Relaxed structures: NbMoN2

Biaxial strain was applied to NbMoN2 in the (0001) plane. Positive strain is tensile. The atoms and the rest of the lattice relaxed, so that the only stress is the imposed one.

NbMoN2 (P-3m1), -3% biaxial strain in the (0001) plane, relaxed in PBEsol (Quantum ESPRESSO):
{"group": "P-3m1", "cell": {"a": 2.841, "c": 11.158}, "sites": [["Mo", "2d", "1/3", "2/3", 0.1254], ["N", "1a", 0, 0, 0], ["N", "1b", 0, 0, 0.5], ["N", "2c", 0, 0, 0.2445], ["Nb", "2d", "1/3", "2/3", 0.6262]]}

NbMoN2 (P-3m1), -1.5% biaxial strain in the (0001) plane, relaxed in PBEsol (Quantum ESPRESSO):
{"group": "P-3m1", "cell": {"a": 2.885, "c": 11.017}, "sites": [["Mo", "2d", "1/3", "2/3", 0.1246], ["N", "1a", 0, 0, 0], ["N", "1b", 0, 0, 0.5], ["N", "2c", 0, 0, 0.2444], ["Nb", "2d", "1/3", "2/3", 0.6265]]}

NbMoN2 (P-3m1), +1.5% biaxial strain in the (0001) plane, relaxed in PBEsol (Quantum ESPRESSO):
{"group": "P-3m1", "cell": {"a": 2.973, "c": 10.79}, "sites": [["Mo", "2d", "1/3", "2/3", 0.1235], ["N", "1a", 0, 0, 0], ["N", "1b", 0, 0, 0.5], ["N", "2c", 0, 0, 0.2446], ["Nb", "2d", "1/3", "2/3", 0.6268]]}

NbMoN2 (P-3m1), +3% biaxial strain in the (0001) plane, relaxed in PBEsol (Quantum ESPRESSO):
{"group": "P-3m1", "cell": {"a": 3.017, "c": 10.686}, "sites": [["Mo", "2d", "1/3", "2/3", 0.1232], ["N", "1a", 0, 0, 0], ["N", "1b", 0, 0, 0.5], ["N", "2c", 0, 0, 0.2448], ["Nb", "2d", "1/3", "2/3", 0.6269]]}

NbMoN2 (P-3m1), +3% biaxial strain in the (0001) plane, other dimensions held, relaxed in PBEsol (Quantum ESPRESSO):
{"group": "P-3m1", "cell": {"a": 3.017, "c": 10.9}, "sites": [["Mo", "2d", "1/3", "2/3", 0.1235], ["N", "1a", 0, 0, 0], ["N", "1b", 0, 0, 0.5], ["N", "2c", 0, 0, 0.2445], ["Nb", "2d", "1/3", "2/3", 0.6268]]}
